Relaxed structures: Co2C

A uniaxial stress strained Co2C along [001]. Positive strain is tensile. The atoms and the rest of the lattice relaxed, so that the only stress is the imposed one.

Co2C (Pnnm), -1.6% uniaxial strain along [001], relaxed in r2SCAN (VASP):
{"group": "Pnnm", "cell": {"a": 4.347, "b": 4.348, "c": 2.814}, "sites": [["C", "2a", 0, 0, 0], ["Co", "4g", 0.2448, 0.8526, 0.5]]}

Co2C (Pnnm), -1.6% uniaxial strain along [001], relaxed in PBEsol (GPAW):
{"group": "Pnnm", "cell": {"a": 4.339, "b": 4.349, "c": 2.807}, "sites": [["C", "2a", 0, 0, 0], ["Co", "4g", 0.1466, 0.7541, 0.5]]}

Co2C (Pnnm), -0.8% uniaxial strain along [001], relaxed in r2SCAN (VASP):
{"group": "Pnnm", "cell": {"a": 4.335, "b": 4.336, "c": 2.837}, "sites": [["C", "2a", 0, 0, 0], ["Co", "4g", 0.1472, 0.7556, 0.5]]}

Co2C (Pnnm), -0.8% uniaxial strain along [001], relaxed in PBEsol (GPAW):
{"group": "Pnnm", "cell": {"a": 4.326, "b": 4.338, "c": 2.829}, "sites": [["C", "2a", 0, 0, 0], ["Co", "4g", 0.1463, 0.7547, 0.5]]}

Co2C (Pnnm), +0.8% uniaxial strain along [001], relaxed in r2SCAN (VASP):
{"group": "Pnnm", "cell": {"a": 4.31, "b": 4.317, "c": 2.883}, "sites": [["C", "2a", 0, 0, 0], ["Co", "4g", 0.1469, 0.7563, 0.5]]}

Co2C (Pnnm), +0.8% uniaxial strain along [001], relaxed in PBEsol (GPAW):
{"group": "Pnnm", "cell": {"a": 4.301, "b": 4.318, "c": 2.875}, "sites": [["C", "2a", 0, 0, 0], ["Co", "4g", 0.1459, 0.7556, 0.5]]}

Co2C (Pnnm), +1.6% uniaxial strain along [001], relaxed in r2SCAN (VASP):
{"group": "Pnnm", "cell": {"a": 4.297, "b": 4.308, "c": 2.906}, "sites": [["C", "2a", 0, 0, 0], ["Co", "4g", 0.1467, 0.7566, 0.5]]}

Co2C (Pnnm), +1.6% uniaxial strain along [001], relaxed in PBEsol (GPAW):
{"group": "Pnnm", "cell": {"a": 4.288, "b": 4.308, "c": 2.898}, "sites": [["C", "2a", 0, 0, 0], ["Co", "4g", 0.1457, 0.756, 0.5]]}

Co2C (Pnnm), +1.6% uniaxial strain along [001], other dimensions held, relaxed in r2SCAN (VASP):
{"group": "Pnnm", "cell": {"a": 4.322, "b": 4.327, "c": 2.906}, "sites": [["C", "2a", 0, 0, 0], ["Co", "4g", 0.1478, 0.7576, 0.5]]}

Co2C (Pnnm), +1.6% uniaxial strain along [001], other dimensions held, relaxed in PBEsol (GPAW):
{"group": "Pnnm", "cell": {"a": 4.313, "b": 4.328, "c": 2.898}, "sites": [["C", "2a", 0, 0, 0], ["Co", "4g", 0.1468, 0.7569, 0.5]]}
